Relaxed structures: Ga6P5Sb

In Ga6P5Sb, a fraction x of the P atoms was replaced by As. Every composition used one cell of 12 atoms with 5 of these sites, and the atoms and the lattice relaxed.

Ga6P5Sb (Cm), relaxed in PBEsol (VASP):
{"group": "Cm", "cell": {"a": 6.77, "b": 11.735, "c": 6.844, "beta": 109.11}, "sites": [["Ga", "2a", 0.2975, 0.5, 0.3154], ["Ga", "2a", 0.3998, 0.5, 0.6924], ["Ga", "4b", 0.2558, 0.1836, 0.313], ["Ga", "4b", 0.3982, 0.1712, 0.692], ["P", "2a", 0.2701, 0, 0.7984], ["P", "4b", 0.2762, 0.3348, 0.8281], ["P", "4b", 0.3896, 0.3349, 0.1714], ["Sb", "2a", 0.3932, 0, 0.1845]]}

Ga6AsP4Sb (P1), relaxed in PBEsol (VASP):
12
Lattice="3.4104 -5.9105 0.0029 3.409 5.9097 0.0052 -2.2654 0.0015 6.5122" pbc="T T T"
P 1.138 1.959 1.112
As 1.137 -1.951 1.155
P 4.523 -0.009 1.311
Ga 3.473 -2.027 2.03
Ga -0.044 0.075 2.019
Ga 3.374 1.953 2.026
Ga 3.519 -2.169 4.479
Ga -0.169 0.022 4.459
Ga 3.514 2.15 4.479
Sb 2.287 -0.008 5.32
P 2.289 3.961 5.332
P 2.282 -3.951 5.4

Ga6AsP4Sb (P1), relaxed in r2SCAN (VASP):
12
Lattice="3.4216 -5.9297 0.0028 3.4201 5.9288 0.0046 -2.2735 0.0013 6.5263" pbc="T T T"
As 1.141 -1.959 1.15
P 1.142 1.965 1.108
P 4.539 -0.01 1.313
Ga 3.481 -2.036 2.033
Ga -0.042 0.071 2.023
Ga 3.388 1.961 2.029
Ga 3.527 -2.169 4.49
Ga -0.165 0.023 4.471
Ga 3.519 2.152 4.49
Sb 2.293 -0.007 5.338
P 2.296 3.974 5.344
P 2.289 -3.962 5.413

Ga6As3P2Sb (Cm), relaxed in HSE06 (VASP):
{"group": "Cm", "cell": {"a": 6.952, "b": 12.051, "c": 7.025, "beta": 109.16}, "sites": [["As", "2a", 0.2683, 0, 0.7976], ["As", "4b", 0.3911, 0.3348, 0.1736], ["Ga", "2a", 0.2876, 0.5, 0.3184], ["Ga", "2a", 0.3893, 0.5, 0.6904], ["Ga", "4b", 0.2637, 0.1783, 0.3172], ["Ga", "4b", 0.402, 0.1753, 0.6913], ["P", "4b", 0.2738, 0.3348, 0.8215], ["Sb", "2a", 0.3935, 0, 0.1864]]}

Ga6As3P2Sb (Cm), relaxed in PBEsol (VASP):
{"group": "Cm", "cell": {"a": 6.926, "b": 12.006, "c": 6.994, "beta": 109.17}, "sites": [["As", "2a", 0.2677, 0, 0.7946], ["As", "4b", 0.3913, 0.3349, 0.1755], ["Ga", "2a", 0.2879, 0.5, 0.32], ["Ga", "2a", 0.3884, 0.5, 0.6897], ["Ga", "4b", 0.2635, 0.1785, 0.3187], ["Ga", "4b", 0.403, 0.1756, 0.6906], ["P", "4b", 0.2735, 0.3348, 0.8191], ["Sb", "2a", 0.3935, 0, 0.1881]]}

Ga6As4PSb (P1), relaxed in PBEsol (VASP):
12
Lattice="3.4886 -6.0462 0.0023 3.4874 6.0455 0.0035 -2.3197 0.0009 6.6487" pbc="T T T"
As 1.161 -1.995 1.23
P 1.162 2.005 1.197
As 4.634 -0.008 1.361
Ga 3.515 -2.125 2.081
Ga 0.027 0.075 2.078
Ga 3.416 2.052 2.075
Ga 3.558 -2.159 4.536
Ga -0.098 0.019 4.523
Ga 3.552 2.139 4.535
Sb 2.343 -0.009 5.403
As 2.337 4.051 5.423
As 2.33 -4.043 5.485

Ga6As4PSb (P1), relaxed in r2SCAN (VASP):
12
Lattice="3.4974 -6.0602 0.0022 3.4956 6.0592 0.0032 -2.3258 0.0008 6.6597" pbc="T T T"
As 1.166 -1.999 1.225
P 1.167 2.009 1.193
As 4.645 -0.008 1.358
Ga 3.525 -2.129 2.083
Ga 0.022 0.073 2.082
Ga 3.431 2.059 2.078
Ga 3.565 -2.164 4.545
Ga -0.098 0.019 4.534
Ga 3.557 2.143 4.544
Sb 2.348 -0.01 5.416
As 2.341 4.059 5.434
As 2.334 -4.053 5.497

Ga6As5Sb (Cm), relaxed in HSE06 (VASP):
{"group": "Cm", "cell": {"a": 7.047, "b": 12.215, "c": 7.124, "beta": 109.19}, "sites": [["As", "2a", 0.2689, 0, 0.8001], ["As", "4b", 0.2728, 0.3343, 0.819], ["As", "4b", 0.3939, 0.3344, 0.1826], ["Ga", "2a", 0.2878, 0.5, 0.3186], ["Ga", "2a", 0.3964, 0.5, 0.6864], ["Ga", "4b", 0.2639, 0.1767, 0.317], ["Ga", "4b", 0.3957, 0.1698, 0.6861], ["Sb", "2a", 0.3943, 0, 0.1855]]}

Ga6As5Sb (Cm), relaxed in PBEsol (VASP):
{"group": "Cm", "cell": {"a": 7.025, "b": 12.179, "c": 7.095, "beta": 109.2}, "sites": [["As", "2a", 0.2679, 0, 0.7973], ["As", "4b", 0.2722, 0.3343, 0.8165], ["As", "4b", 0.3946, 0.3344, 0.1849], ["Ga", "2a", 0.2883, 0.5, 0.3199], ["Ga", "2a", 0.3957, 0.5, 0.6854], ["Ga", "4b", 0.2642, 0.1769, 0.3183], ["Ga", "4b", 0.3958, 0.1698, 0.6852], ["Sb", "2a", 0.3947, 0, 0.1874]]}
